Crystal record: CuZn2Ga (P4/mmm)

CuZn2Ga was modelled from AuZn2Ga (P4/mmm) by replacing Au by Cu.

We optimised the atoms and lattice with plane-wave r2SCAN, keeping the symmetry. For comparison we relaxed it with the hybrid HSE06.

Computing times, on virtual CPUs of a shared AMD EPYC server
Method | k-points | One run
r2SCAN | 11×11×7 | 22 s on 1 CPU
r2SCAN+SOC | 11×11×7 | 38 s on 1 CPU
HSE06 | 9×9×6 | 40 s on 2 CPUs
HISS | 9×9×6 | 43 s on 2 CPUs
One run is the wall time to compute the 4-atom cell from scratch, at fixed geometry with those k-points, plus any analysis of its bands, orbitals and charges, which differs between methods.

The plasma energy is the unscreened one, from the bands' slopes on the Fermi surface, which was sampled on a fine grid of its own, and not on the k-mesh. It is not the plasmon's energy, which is shifted by transitions between bands. Among metals that have been measured, Drude fits to optical data mostly come within 10% of such values for simple and noble metals. They are up to about 40% lower for transition metals and their compounds, and lower still for strongly correlated ones. The mean over directions is a root mean square. The product ρλ of resistivity and mean free path follows from the Fermi surface alone, which was sampled on a fine grid of its own, and not on the k-mesh. It assumes one mean free path λ for all electrons, and gives neither ρ nor λ by itself. The smaller it is, the less resistivity a thin film's or wire's surfaces add. As a guide to real films it is rough: among metals that have been measured, fits to resistivity against thickness match it for some, and are larger for most, at times tenfold. The mean over directions is a harmonic one, and can be far from the value in any one direction: here the values in the basal plane and along c differ by a factor of up to 1.9. HSE06 tends to make a metal's bands too wide and its moments too large, so a GGA is often nearer to measurement.

Property | Method and value
Formation energy (eV/atom) | r2SCAN gives 0.018, HSE06 gives −0.027
Volume per atom (Å³) | r2SCAN gives 14.21, HSE06 gives 14.78
Drude plasma energy (mean over directions), in eV | r2SCAN gives 9.00
Resistivity times mean free path, ρλ (mean over directions), in 10⁻¹⁶ Ω m² | r2SCAN gives 7.96

It has no band gap in r2SCAN. It has none in HSE06 or HISS either.

At 0 K, PBEsol in a DFT program finds an imaginary vibration in a supercell of 128 atoms, which may only come from too few k-points.

The crystal is tetragonal (P4/mmm). Its primitive cell in extended XYZ format, in Å:
4
Lattice="3.3434 0 0 0 3.3434 0 0 0 5.0839" pbc="T T T"
Zn 1.672 1.672 1.23
Zn 1.672 1.672 3.854
Ga 0 0 2.542
Cu 0 0 0